Relaxed structures: Co2HfSi2

Hydrostatic pressure was applied to Co2HfSi2. The atoms and the lattice relaxed at each pressure.

Co2HfSi2 (I4/mmm), at 2 GPa, relaxed in PBEsol (VASP):
{"group": "I4/mmm", "cell": {"a": 3.677, "c": 9.494}, "sites": [["Co", "4d", 0, 0.5, 0.25], ["Hf", "2a", 0, 0, 0], ["Si", "4e", 0, 0, 0.3787]]}

Co2HfSi2 (I4/mmm), at 2 GPa, relaxed in LDA (Quantum ESPRESSO):
{"group": "I4/mmm", "cell": {"a": 3.648, "c": 9.413}, "sites": [["Co", "4d", 0, 0.5, 0.25], ["Hf", "2a", 0, 0, 0], ["Si", "4e", 0, 0, 0.3784]]}

Co2HfSi2 (I4/mmm), at 4 GPa, relaxed in PBEsol (VASP):
{"group": "I4/mmm", "cell": {"a": 3.665, "c": 9.469}, "sites": [["Co", "4d", 0, 0.5, 0.25], ["Hf", "2a", 0, 0, 0], ["Si", "4e", 0, 0, 0.3789]]}

Co2HfSi2 (I4/mmm), at 4 GPa, relaxed in LDA (Quantum ESPRESSO):
{"group": "I4/mmm", "cell": {"a": 3.637, "c": 9.389}, "sites": [["Co", "4d", 0, 0.5, 0.25], ["Hf", "2a", 0, 0, 0], ["Si", "4e", 0, 0, 0.3785]]}

Co2HfSi2 (I4/mmm), at 6 GPa, relaxed in PBEsol (VASP):
{"group": "I4/mmm", "cell": {"a": 3.654, "c": 9.444}, "sites": [["Co", "4d", 0, 0.5, 0.25], ["Hf", "2a", 0, 0, 0], ["Si", "4e", 0, 0, 0.379]]}

Co2HfSi2 (I4/mmm), at 6 GPa, relaxed in LDA (Quantum ESPRESSO):
{"group": "I4/mmm", "cell": {"a": 3.626, "c": 9.365}, "sites": [["Co", "4d", 0, 0.5, 0.25], ["Hf", "2a", 0, 0, 0], ["Si", "4e", 0, 0, 0.3786]]}
